Relaxed structures: TiMoS2Te2

In TiMoS2Te2, every Mo atom was replaced by V or W. Each began in the structure of TiMoS2Te2, and the atoms and the lattice relaxed within its symmetry.

TiMoS2Te2 (P-6m2), spin-polarized, relaxed in r2SCAN+rVV10 (our DFT code):
{"group": "P-6m2", "cell": {"a": 3.438, "c": 13.027}, "sites": [["Mo", "1d", "1/3", "2/3", 0.5], ["S", "2h", "1/3", "2/3", 0.113], ["Te", "2g", 0, 0, 0.3587], ["Ti", "1a", 0, 0, 0]]}

TiMoS2Te2 (P-6m2), spin-polarized, relaxed in rVV10 (our DFT code):
{"group": "P-6m2", "cell": {"a": 3.49, "c": 12.874}, "sites": [["Mo", "1d", "1/3", "2/3", 0.5], ["S", "2h", "1/3", "2/3", 0.1149], ["Te", "2g", 0, 0, 0.3548], ["Ti", "1a", 0, 0, 0]]}

TiMoS2Te2 (P-6m2), spin-polarized, relaxed in optB88-vdW (VASP):
{"group": "P-6m2", "cell": {"a": 3.466, "c": 12.866}, "sites": [["Mo", "1d", "1/3", "2/3", 0.5], ["S", "2h", "1/3", "2/3", 0.1146], ["Te", "2g", 0, 0, 0.3557], ["Ti", "1a", 0, 0, 0]]}

TiVS2Te2 (P-6m2), spin-polarized, relaxed in rVV10 (our DFT code):
{"group": "P-6m2", "cell": {"a": 3.499, "c": 12.844}, "sites": [["S", "2h", "1/3", "2/3", 0.1151], ["Te", "2g", 0, 0, 0.3592], ["Ti", "1a", 0, 0, 0], ["V", "1d", "1/3", "2/3", 0.5]]}

TiVS2Te2 (P-6m2), spin-polarized, relaxed in optB88-vdW (VASP):
{"group": "P-6m2", "cell": {"a": 3.471, "c": 12.837}, "sites": [["S", "2h", "1/3", "2/3", 0.1149], ["Te", "2g", 0, 0, 0.3598], ["Ti", "1a", 0, 0, 0], ["V", "1d", "1/3", "2/3", 0.5]]}

TiWS2Te2 (P-6m2), spin-polarized, relaxed in r2SCAN+rVV10 (our DFT code):
{"group": "P-6m2", "cell": {"a": 3.441, "c": 13.027}, "sites": [["S", "2h", "1/3", "2/3", 0.113], ["Te", "2g", 0, 0, 0.3585], ["Ti", "1a", 0, 0, 0], ["W", "1d", "1/3", "2/3", 0.5]]}

TiWS2Te2 (P-6m2), spin-polarized, relaxed in rVV10 (our DFT code):
{"group": "P-6m2", "cell": {"a": 3.491, "c": 12.911}, "sites": [["S", "2h", "1/3", "2/3", 0.1146], ["Te", "2g", 0, 0, 0.3546], ["Ti", "1a", 0, 0, 0], ["W", "1d", "1/3", "2/3", 0.5]]}

TiWS2Te2 (P-6m2), spin-polarized, relaxed in optB88-vdW (VASP):
{"group": "P-6m2", "cell": {"a": 3.468, "c": 12.901}, "sites": [["S", "2h", "1/3", "2/3", 0.1143], ["Te", "2g", 0, 0, 0.3556], ["Ti", "1a", 0, 0, 0], ["W", "1d", "1/3", "2/3", 0.5]]}

TiVS2Te2 (P-6m2), held on the lattice of TiMoS2Te2, spin-polarized, relaxed in r2SCAN+rVV10 (our DFT code):
{"group": "P-6m2", "cell": {"a": 3.438, "c": 13.028}, "sites": [["S", "2h", "1/3", "2/3", 0.1131], ["Te", "2g", 0, 0, 0.362], ["Ti", "1a", 0, 0, 0], ["V", "1d", "1/3", "2/3", 0.5]]}

TiVS2Te2 (P-6m2), held on the lattice of TiMoS2Te2, spin-polarized, relaxed in rVV10 (our DFT code):
{"group": "P-6m2", "cell": {"a": 3.49, "c": 12.88}, "sites": [["S", "2h", "1/3", "2/3", 0.115], ["Te", "2g", 0, 0, 0.3592], ["Ti", "1a", 0, 0, 0], ["V", "1d", "1/3", "2/3", 0.5]]}

TiVS2Te2 (P-6m2), held on the lattice of TiMoS2Te2, spin-polarized, relaxed in optB88-vdW (VASP):
{"group": "P-6m2", "cell": {"a": 3.466, "c": 12.864}, "sites": [["S", "2h", "1/3", "2/3", 0.1147], ["Te", "2g", 0, 0, 0.3599], ["Ti", "1a", 0, 0, 0], ["V", "1d", "1/3", "2/3", 0.5]]}
